Cd2AsCl (P-6m2)

Cd2AsCl was built from Cd2AsI (P-6m2; itself made from MnTe by substitution) by replacing I by Cl.

How was it computed?
The geometry is from r2SCAN (VASP, 450 eV cutoff) under symmetry constraints. Single-point runs followed with rev-vdW-DF2 (VASP). Values from PBEsol (Quantum ESPRESSO) and the machine-learned potential PET-OMat-S follow a separate relaxation.

Computing times, on virtual CPUs of a shared server
Method | k-points | One run
r2SCAN (VASP) | 10×10×5 | not given
PBEsol (Quantum ESPRESSO) | 10×10×5 | 95 s on 1 CPU
rev-vdW-DF2 (VASP) | 10×10×5 | not given
revTPSS (VASP) | 10×10×5 | not given
PET-OMat-S | n/a | under 1 s on 1 CPU
One run is the wall time to compute the 4-atom cell from scratch, at fixed geometry with those k-points, plus any analysis of its bands, orbitals and charges, which differs between methods.

A machine-learned potential finds that this structure, once disturbed, distorts and gains at least 116 meV per atom. The density of states is a broadened average over interpolated bands, and can be 20% or more from the value at the Fermi level itself. The Fermi velocity is from interpolated bands, which at times puts it 10 to 20% too low.

What does the calculation predict?
Property | r2SCAN | PBEsol | PET-OMat-S | rev-vdW-DF2
Formation energy (eV/atom) | −0.399 | −0.245 | −0.344 | n/a
Volume per atom (Å³) | 24.20 | 23.44 | 25.11 | n/a
Density of states at E_F (states/eV per atom) | 0.22 | 0.31 | n/a | 0.29
Mean Fermi velocity (10⁵ m/s) | 3.5 | 4.2 | n/a | 3.9

It has no band gap in r2SCAN, and the states at the Fermi level are mainly As p and Cd s.

What is known of its stability?
At 0 K, PET-OMat-S finds it unstable, with imaginary vibration at the zone centre (down to 35i cm⁻¹).

Where are the atoms?
The crystal is hexagonal (P-6m2). Its primitive cell in extended XYZ format, in Å:
4
Lattice="4.0677 0 0 -2.0338 3.5227 0 0 0 6.7564" pbc="T T T"
As 0 2.348 3.378
Cd 2.034 1.174 4.831
Cd 2.034 1.174 1.926
Cl 0 0 0